Relaxed structures: MoSSe

Sheets with different numbers of (0001) layers were taken from layered MoSSe, stacked as in the bulk. Indices refer to the conventional cell of the ordered crystal (R3m). Each sheet stands free in vacuum, and its atoms and in-plane lattice relaxed.

A sheet of MoSSe (R3m), 3 layers, relaxed in PBE+D3(BJ) (VASP):
9
Lattice="3.2157 0 0 -1.6078 2.7849 0 0 0 28.5439" pbc="T T F"
S 0 1.857 6.435
Mo 1.608 0.928 7.968
Se 0 1.857 9.677
S 0 0 12.651
Mo 0 1.857 14.183
Se 0 0 15.89
S 1.608 0.928 18.865
Mo 0 0 20.396
Se 1.608 0.928 22.108
